Relaxed structures: ZrNbGa

One point defect at a time was put into ZrNbGa: Ga-on-Zr antisite; Nb-on-Zr antisite; Nb vacancy. The perfect cell has 24 atoms. Its lattice was held, and the atoms relaxed.

ZrNbGa (P4/nmm), relaxed in r2SCAN+D3(BJ)-ATM+SOC:
{"group": "P4/nmm", "origin": 2, "cell": {"a": 3.845, "c": 7.603}, "sites": [["Ga", "2c", 0.25, 0.25, 0.7331], ["Nb", "2a", 0.25, 0.75, 0], ["Zr", "2c", 0.25, 0.25, 0.3588]]}

A neutral Ga-on-Zr antisite in ZrNbGa (P4/nmm), 24-atom cell, relaxed in r2SCAN:
{"group": "I4mm", "cell": {"a": 7.72, "c": 15.241}, "sites": [["Ga", "2a", 0, 0, 0.1697], ["Ga", "2a", 0, 0, 0.37], ["Ga", "2a", 0, 0, 0.8683], ["Ga", "4b", 0, 0.5, 0.3657], ["Ga", "8c", 0.2476, 0.2476, 0.6332], ["Nb", "8d", 0, 0.2502, 0.0004], ["Nb", "8d", 0, 0.2515, 0.4996], ["Zr", "2a", 0, 0, 0.6813], ["Zr", "4b", 0, 0.5, 0.1799], ["Zr", "8c", 0.2476, 0.2476, 0.8217]]}

A neutral Ga-on-Zr antisite in ZrNbGa (P4/nmm), 24-atom cell, relaxed in PBEsol:
{"group": "I4mm", "cell": {"a": 7.647, "c": 15.115}, "sites": [["Ga", "2a", 0, 0, 0.174], ["Ga", "2a", 0, 0, 0.3693], ["Ga", "2a", 0, 0, 0.8677], ["Ga", "4b", 0, 0.5, 0.3656], ["Ga", "8c", 0.2479, 0.2479, 0.6334], ["Nb", "8d", 0, 0.2501, 0], ["Nb", "8d", 0, 0.2512, 0.4996], ["Zr", "2a", 0, 0, 0.6815], ["Zr", "4b", 0, 0.5, 0.1803], ["Zr", "8c", 0.2479, 0.2479, 0.8211]]}

A neutral Nb-on-Zr antisite in ZrNbGa (P4/nmm), 24-atom cell, relaxed in r2SCAN:
{"group": "I4mm", "cell": {"a": 7.72, "c": 15.241}, "sites": [["Ga", "2a", 0, 0, 0.3653], ["Ga", "2a", 0, 0, 0.8662], ["Ga", "4b", 0, 0.5, 0.3673], ["Ga", "8c", 0.2461, 0.2461, 0.1341], ["Nb", "2a", 0, 0, 0.1792], ["Nb", "8d", 0, 0.2489, 0.0006], ["Nb", "8d", 0, 0.2511, 0.5001], ["Zr", "2a", 0, 0, 0.6788], ["Zr", "4b", 0, 0.5, 0.1789], ["Zr", "8c", 0.2478, 0.2478, 0.3197]]}

A neutral Nb-on-Zr antisite in ZrNbGa (P4/nmm), 24-atom cell, relaxed in PBEsol:
{"group": "I4mm", "cell": {"a": 7.647, "c": 15.115}, "sites": [["Ga", "2a", 0, 0, 0.3648], ["Ga", "2a", 0, 0, 0.8659], ["Ga", "4b", 0, 0.5, 0.367], ["Ga", "8c", 0.2461, 0.2461, 0.1343], ["Nb", "2a", 0, 0, 0.1797], ["Nb", "8d", 0, 0.2491, 0.0006], ["Nb", "8d", 0, 0.2508, 0.5001], ["Zr", "2a", 0, 0, 0.6791], ["Zr", "4b", 0, 0.5, 0.1796], ["Zr", "8c", 0.2482, 0.2482, 0.3193]]}

A neutral Nb vacancy in ZrNbGa (P4/nmm), 24-atom cell, relaxed in r2SCAN:
{"group": "I-4m2", "cell": {"a": 7.72, "c": 15.241}, "sites": [["Ga", "8i", 0, 0.2553, 0.6312], ["Ga", "8i", 0, 0.2564, 0.1361], ["Nb", "2b", 0, 0, 0.5], ["Nb", "4f", 0, 0.5, 0.0022], ["Nb", "8g", 0.2378, 0.2378, 0], ["Zr", "8i", 0, 0.2436, 0.3222], ["Zr", "8i", 0, 0.2452, 0.8219]]}

A neutral Nb vacancy in ZrNbGa (P4/nmm), 24-atom cell, relaxed in PBEsol:
{"group": "I-4m2", "cell": {"a": 7.647, "c": 15.115}, "sites": [["Ga", "8i", 0, 0.2556, 0.631], ["Ga", "8i", 0, 0.2561, 0.1366], ["Nb", "2b", 0, 0, 0.5], ["Nb", "4f", 0, 0.5, 0.0026], ["Nb", "8g", 0.2373, 0.2373, 0], ["Zr", "8i", 0, 0.2433, 0.3219], ["Zr", "8i", 0, 0.2457, 0.8207]]}

A neutral Nb vacancy in ZrNbGa (P4/nmm), 24-atom cell, relaxed in r2SCAN+D3(BJ)-ATM+SOC:
{"group": "I-4m2", "cell": {"a": 7.69, "c": 15.206}, "sites": [["Ga", "8i", 0, 0.2556, 0.631], ["Ga", "8i", 0, 0.2566, 0.1365], ["Nb", "2b", 0, 0, 0.5], ["Nb", "4f", 0, 0.5, 0.0024], ["Nb", "8g", 0.2368, 0.2368, 0], ["Zr", "8i", 0, 0.2431, 0.3221], ["Zr", "8i", 0, 0.2448, 0.8216]]}
